Relaxed structures: CsK2YbP2O8

One point defect at a time was put into CsK2YbP2O8: K vacancy; Yb-on-K antisite. The perfect cell has 28 atoms. Its lattice was held, and the atoms relaxed.

CsK2YbP2O8 (P-3m1), relaxed in PBEsol (VASP):
{"group": "P-3m1", "cell": {"a": 5.74, "c": 7.582}, "sites": [["Cs", "1a", 0, 0, 0], ["K", "2d", "1/3", "2/3", 0.7015], ["O", "2d", "1/3", "2/3", 0.0573], ["O", "6i", 0.1868, 0.3736, 0.3308], ["P", "2d", "1/3", "2/3", 0.2601], ["Yb", "1b", 0, 0, 0.5]]}

CsK2YbP2O8 (P-3m1), relaxed in r2SCAN (VASP):
{"group": "P-3m1", "cell": {"a": 5.749, "c": 7.608}, "sites": [["Cs", "1a", 0, 0, 0], ["K", "2d", "1/3", "2/3", 0.7027], ["O", "2d", "1/3", "2/3", 0.0612], ["O", "6i", 0.188, 0.376, 0.3318], ["P", "2d", "1/3", "2/3", 0.2621], ["Yb", "1b", 0, 0, 0.5]]}

A neutral K vacancy in CsK2YbP2O8 (P-3m1), 28-atom cell, spin-polarized, relaxed in PBEsol (VASP):
27
Lattice="5.7399 0 0 -2.87 4.9709 0 0 0 15.1634" pbc="T T T"
Cs -0.001 0 0.111
O 2.871 1.656 0.476
P 2.871 1.656 2.008
O 1.627 0.938 2.577
O 4.115 0.938 2.576
O 2.871 3.093 2.577
Yb 0.001 0 3.801
O 0.001 1.846 5.121
O -1.27 4.047 5.121
O 1.272 4.047 5.121
K 2.871 1.657 5.279
P 0.001 3.313 5.604
O 0.001 3.313 7.153
Cs 0.001 0 7.596
O 2.868 1.658 8.008
P 2.87 1.657 9.547
K 0.001 3.313 9.842
O 1.609 0.928 10.08
O 4.133 0.928 10.076
O 2.871 3.114 10.08
Yb -0.001 0 11.353
O -0.003 1.858 12.62
O -1.266 4.045 12.629
O 1.26 4.045 12.62
K 2.867 1.659 12.944
P -0.002 3.315 13.145
O 0.004 3.312 14.683

A neutral Yb-on-K antisite in CsK2YbP2O8 (P-3m1), 28-atom cell, spin-polarized, relaxed in PBEsol (VASP):
28
Lattice="5.7399 0 0 -2.87 4.9709 0 0 0 15.1634" pbc="T T T"
Cs 2.75 4.883 0.009
O 3.063 1.758 0.364
P 2.923 1.539 1.864
O 1.557 0.853 2.18
Yb -0.335 3.571 2.184
O 3.952 0.472 2.381
O 3.163 2.901 2.602
Yb 0.003 0.097 3.672
O 0.156 2.322 4.088
O -1.013 4.418 4.69
P 0.094 3.44 5.189
O 1.455 4.197 5.203
K 3.003 1.829 5.515
O -0.244 2.853 6.557
Cs 0.068 0.001 7.727
O 2.778 1.606 8.208
P 2.807 1.649 9.743
O 1.553 0.928 10.326
O 4.079 0.925 10.278
O 2.816 3.115 10.266
K -0.059 3.303 10.253
Yb 2.8 4.956 11.597
O -1.341 4.007 12.894
O 1.165 4.007 12.886
K 2.788 1.632 12.962
O -0.083 1.833 12.952
P -0.089 3.296 13.478
O -0.077 3.356 15.032

A neutral Yb-on-K antisite in CsK2YbP2O8 (P-3m1), 28-atom cell, spin-polarized, relaxed in r2SCAN (VASP):
28
Lattice="5.7489 0 0 -2.8744 4.9787 0 0 0 15.2154" pbc="T T T"
Cs 2.782 4.911 0.001
O 3.025 1.743 0.393
P 2.921 1.544 1.887
Yb -0.319 3.557 2.11
O 1.572 0.865 2.245
O 3.956 0.484 2.381
O 3.172 2.902 2.606
Yb -0.01 0.127 3.708
O 0.085 2.4 4.089
O -1.122 4.417 4.896
P 0.052 3.466 5.226
O 1.374 4.263 5.189
K 2.96 1.86 5.527
O -0.149 2.803 6.58
Cs -2.81 4.929 7.737
O 2.818 1.6 8.254
P 2.83 1.644 9.784
O 1.582 0.917 10.335
O 4.093 0.916 10.3
O 2.836 3.092 10.309
K -0.041 3.295 10.261
Yb 2.824 4.951 11.633
O -1.311 4.012 12.924
O 1.177 4.014 12.917
K 2.812 1.638 13.017
O -0.063 1.849 12.965
P -0.068 3.299 13.493
O -0.06 3.343 15.04
